Relaxed structures: SrAu2Al2

Films of SrAu2Al2 with (100) faces were cut to different thicknesses. Each has the bulk's composition, and bare surfaces. Indices refer to the conventional cell of the ordered crystal (I4/mmm). The in-plane lattice was held at the bulk's, and all atoms relaxed.

SrAu2Al2 (I4/mmm), relaxed in r2SCAN:
{"group": "I4/mmm", "cell": {"a": 4.348, "c": 11.371}, "sites": [["Al", "4d", 0, 0.5, 0.25], ["Au", "4e", 0, 0, 0.3728], ["Sr", "2a", 0, 0, 0]]}

SrAu2Al2 (I4/mmm), relaxed in PBEsol:
{"group": "I4/mmm", "cell": {"a": 4.312, "c": 11.309}, "sites": [["Al", "4d", 0, 0.5, 0.25], ["Au", "4e", 0, 0, 0.3754], ["Sr", "2a", 0, 0, 0]]}

SrAu2Al2 (I4/mmm), relaxed in r2SCAN+SOC:
{"group": "I4/mmm", "cell": {"a": 4.335, "c": 11.327}, "sites": [["Al", "4d", 0, 0.5, 0.25], ["Au", "4e", 0, 0, 0.3732], ["Sr", "2a", 0, 0, 0]]}

The (100) surface of SrAu2Al2 (I4/mmm), 4.3 Å film, relaxed in r2SCAN:
10
Lattice="11.3705 0 0 0 4.3483 0 0 0 15.156" pbc="T T F"
Sr 5.685 2.174 6.423
Al 2.675 0 6.545
Al 8.695 0 6.545
Au 1.384 2.174 6.697
Au 9.986 2.174 6.697
Au 4.301 0 8.459
Au 7.069 0 8.459
Al 3.01 2.174 8.611
Al 8.36 2.174 8.611
Sr 0 0 8.733

The (100) surface of SrAu2Al2 (I4/mmm), 4.3 Å film, relaxed in PBEsol:
10
Lattice="11.3094 0 0 0 4.3119 0 0 0 15.156" pbc="T T F"
Al 2.673 0 6.535
Al 8.636 0 6.535
Sr 5.655 2.156 6.455
Au 1.367 2.156 6.689
Au 9.942 2.156 6.689
Au 4.287 0 8.467
Au 7.022 0 8.467
Al 2.981 2.156 8.621
Al 8.328 2.156 8.621
Sr 0 0 8.701

The (100) surface of SrAu2Al2 (I4/mmm), 4.3 Å film, relaxed in r2SCAN+SOC:
10
Lattice="11.3269 0 0 0 4.3346 0 0 0 15.156" pbc="T T F"
Sr 5.663 2.167 6.424
Al 2.653 0 6.547
Al 8.674 0 6.547
Au 1.376 2.167 6.709
Au 9.951 2.167 6.709
Au 4.288 0 8.447
Au 7.039 0 8.447
Al 3.01 2.167 8.609
Al 8.317 2.167 8.609
Sr 0 0 8.732

The (100) surface of SrAu2Al2 (I4/mmm), 6.5 Å film, relaxed in r2SCAN:
15
Lattice="11.3705 0 0 0 4.3483 0 0 0 17.312" pbc="T T F"
Al 2.754 0 6.602
Al 8.616 0 6.602
Au 1.423 2.174 6.623
Sr 5.685 2.174 6.561
Au 9.948 2.174 6.623
Sr 0 0 8.656
Au 4.292 0 8.656
Au 7.078 0 8.656
Al 2.926 2.174 8.656
Al 8.445 2.174 8.656
Al 2.754 0 10.71
Al 8.616 0 10.71
Au 1.423 2.174 10.689
Au 9.948 2.174 10.689
Sr 5.685 2.174 10.751

The (100) surface of SrAu2Al2 (I4/mmm), 6.5 Å film, relaxed in PBEsol:
15
Lattice="11.3094 0 0 0 4.3119 0 0 0 17.312" pbc="T T F"
Al 2.74 0 6.593
Al 8.57 0 6.593
Au 1.393 2.156 6.623
Sr 5.655 2.156 6.588
Au 9.916 2.156 6.623
Sr 0 0 8.656
Au 4.278 0 8.656
Au 7.032 0 8.656
Al 2.895 2.156 8.656
Al 8.415 2.156 8.656
Al 2.74 0 10.719
Al 8.57 0 10.719
Au 1.393 2.156 10.689
Sr 5.655 2.156 10.724
Au 9.916 2.156 10.689

The (100) surface of SrAu2Al2 (I4/mmm), 6.5 Å film, relaxed in r2SCAN+SOC:
15
Lattice="11.3269 0 0 0 4.3346 0 0 0 17.312" pbc="T T F"
Al 2.738 0 6.599
Al 8.589 0 6.599
Au 1.419 2.167 6.619
Sr 5.663 2.167 6.569
Au 9.908 2.167 6.619
Sr 0 0 8.656
Au 4.269 0 8.656
Au 7.058 0 8.656
Al 2.905 2.167 8.656
Al 8.422 2.167 8.656
Al 2.738 0 10.713
Al 8.589 0 10.713
Au 1.419 2.167 10.693
Sr 5.663 2.167 10.743
Au 9.908 2.167 10.693

The (100) surface of SrAu2Al2 (I4/mmm), 8.6 Å film, relaxed in r2SCAN:
20
Lattice="11.3705 0 0 0 4.3483 0 0 0 19.4679" pbc="T T F"
Al 2.737 0 6.572
Al 8.633 0 6.572
Au 1.42 2.174 6.601
Sr 5.685 2.174 6.58
Au 9.95 2.174 6.601
Au 4.27 0 8.608
Au 7.1 0 8.608
Sr 0 0 8.685
Al 2.845 2.174 8.724
Al 8.525 2.174 8.724
Al 2.84 0 10.744
Al 8.53 0 10.744
Sr 5.685 2.174 10.783
Au 1.415 2.174 10.86
Au 9.955 2.174 10.86
Sr 0 0 12.888
Au 4.265 0 12.866
Au 7.106 0 12.866
Al 2.948 2.174 12.896
Al 8.423 2.174 12.896

The (100) surface of SrAu2Al2 (I4/mmm), 8.6 Å film, relaxed in PBEsol:
20
Lattice="11.3094 0 0 0 4.3119 0 0 0 19.4679" pbc="T T F"
Al 2.728 0 6.572
Al 8.582 0 6.572
Au 1.395 2.156 6.613
Sr 5.655 2.156 6.602
Au 9.915 2.156 6.613
Au 4.264 0 8.615
Au 7.045 0 8.615
Sr 0 0 8.682
Al 2.83 2.156 8.721
Al 8.479 2.156 8.721
Al 2.825 0 10.747
Al 8.485 0 10.747
Sr 5.655 2.156 10.786
Au 1.39 2.156 10.853
Au 9.919 2.156 10.853
Sr 0 0 12.866
Au 4.26 0 12.855
Au 7.049 0 12.855
Al 2.927 2.156 12.896
Al 8.382 2.156 12.896

The (100) surface of SrAu2Al2 (I4/mmm), 8.6 Å film, relaxed in r2SCAN+SOC:
20
Lattice="11.3269 0 0 0 4.3346 0 0 0 19.4679" pbc="T T F"
Al 2.721 0 6.566
Al 8.606 0 6.566
Au 1.414 2.167 6.61
Sr 5.663 2.167 6.579
Au 9.913 2.167 6.61
Au 4.248 0 8.606
Au 7.079 0 8.606
Sr 0 0 8.693
Al 2.835 2.167 8.72
Al 8.492 2.167 8.72
Al 2.829 0 10.748
Al 8.498 0 10.748
Sr 5.663 2.167 10.775
Au 1.415 2.167 10.862
Au 9.912 2.167 10.862
Sr 0 0 12.889
Au 4.25 0 12.858
Au 7.077 0 12.858
Al 2.943 2.167 12.902
Al 8.384 2.167 12.902
